Mo4Se7Te (Cm)

This crystal was built from Pt4Se7Te (Cm; itself made from PtSe2 by substitution) by replacing Pt by Mo.

Method
GPAW relaxed the cell in PBEsol, with GPAW's PBE PAW data sets, plane waves to 500 eV, Gaussian smearing of 0.1 eV.

Computing times, on virtual CPUs of a shared Intel Xeon server
Method | k-points | One run
PBEsol (GPAW) | 6×6×5 | 3.7 min on 6 CPUs
LAK (VASP) | 6×6×5 | not given
One run is the wall time to compute the 12-atom cell from scratch, at fixed geometry with those k-points, plus any analysis of its bands, orbitals and charges, which differs between methods.

The cell's proportions changed by 58% as it relaxed.

Structure
The crystal is monoclinic (Cm). Its primitive cell in POSCAR format:
Mo4Se7Te
1.0
3.4157 -6.6627 -0.021
7.3372 -1.4911 -0.021
-5.4156 4.1066 6.0066
Se Te Mo
7 1 4
Direct
0.7365 0.7365 0.1768
0.7627 0.2665 0.3246
0.1956 0.6984 0.6644
0.307 0.307 0.8365
0.2665 0.7627 0.3246
0.6984 0.1956 0.6644
0.8071 0.8071 0.8344
0.2193 0.2193 0.1765
0.4787 0.9753 0.9381
0.0258 0.0258 0.5582
0.9753 0.4787 0.9381
0.5269 0.5269 0.5633

Properties
Formation energy (eV/atom): PBEsol gives −0.562
Volume per atom (Å³): PBEsol gives 21.84

It has no band gap in PBEsol. The tight-binding model GFN1-xTB has no result, as it relaxes the crystal to another structure. The machine-learned potential MACE-MPA-0 has no result, as it relaxes the parent to another structure.

Stability
At 0 K, local-orbital optB88-vdW in the program CP2K finds no imaginary vibration at the zone centre.